Relaxed structures: In2AlP3

In In2AlP3, every In atom was replaced by Ga or Sb. Each began in the structure of In2AlP3, and the atoms and the lattice relaxed within its symmetry.

Ga2AlP3 (P3m1), held on the lattice of In2AlP3, relaxed in PBEsol (VASP):
{"group": "P3m1", "cell": {"a": 4.059, "c": 9.95}, "sites": [["Al", "1a", 0, 0, 0.333], ["Ga", "1b", "1/3", "2/3", 0.9998], ["Ga", "1c", "2/3", "1/3", 0.6671], ["P", "1a", 0, 0, 0.5833], ["P", "1b", "1/3", "2/3", 0.2503], ["P", "1c", "2/3", "1/3", 0.9166]]}
